Relaxed structures: Bi3Se3O

In Bi3Se3O, every Bi atom was replaced by As or Sb. Each began in the structure of Bi3Se3O, and the atoms and the lattice relaxed within its symmetry.

Bi3Se3O (P63/m), relaxed in PBEsol (VASP):
{"group": "P6_3/m", "cell": {"a": 8.619, "c": 6.029}, "sites": [["Bi", "6h", 0.0922, 0.3957, 0.25], ["O", "2c", "1/3", "2/3", 0.25], ["Se", "6h", 0.0689, 0.3724, 0.75]]}

As3Se3O (P63/m), relaxed in PBEsol (VASP):
{"group": "P6_3/m", "cell": {"a": 7.829, "c": 5.567}, "sites": [["As", "6h", 0.104, 0.3983, 0.25], ["O", "2c", "1/3", "2/3", 0.25], ["Se", "6h", 0.0736, 0.3752, 0.75]]}

Sb3Se3O (P63/m), relaxed in PBEsol (VASP):
{"group": "P6_3/m", "cell": {"a": 8.397, "c": 5.88}, "sites": [["O", "2c", "1/3", "2/3", 0.25], ["Sb", "6h", 0.0968, 0.3996, 0.25], ["Se", "6h", 0.072, 0.3809, 0.75]]}

Sb3Se3O (P63/m), held on the lattice of Bi3Se3O, relaxed in r2SCAN (VASP):
{"group": "P6_3/m", "cell": {"a": 8.692, "c": 6.108}, "sites": [["O", "2c", "1/3", "2/3", 0.25], ["Sb", "6h", 0.0986, 0.4131, 0.25], ["Se", "6h", 0.0607, 0.3834, 0.75]]}

Sb3Se3O (P63/m), held on the lattice of Bi3Se3O, relaxed in PBEsol (VASP):
{"group": "P6_3/m", "cell": {"a": 8.618, "c": 6.029}, "sites": [["O", "2c", "1/3", "2/3", 0.25], ["Sb", "6h", 0.098, 0.4078, 0.25], ["Se", "6h", 0.0617, 0.378, 0.75]]}
